Relaxed structures: ScTaO4

In ScTaO4, every Sc atom was replaced by Al, Y or La. Each began in the structure of ScTaO4, and the atoms and the lattice relaxed within its symmetry.

AlTaO4 (P-4m2), held on the lattice of ScTaO4, relaxed in PBE (GPAW):
{"group": "P-4m2", "cell": {"a": 3.516, "c": 5.228}, "sites": [["Al", "1c", 0.5, 0.5, 0.5], ["O", "2g", 0, 0.5, 0.1599], ["O", "2g", 0, 0.5, 0.6669], ["Ta", "1a", 0, 0, 0]]}
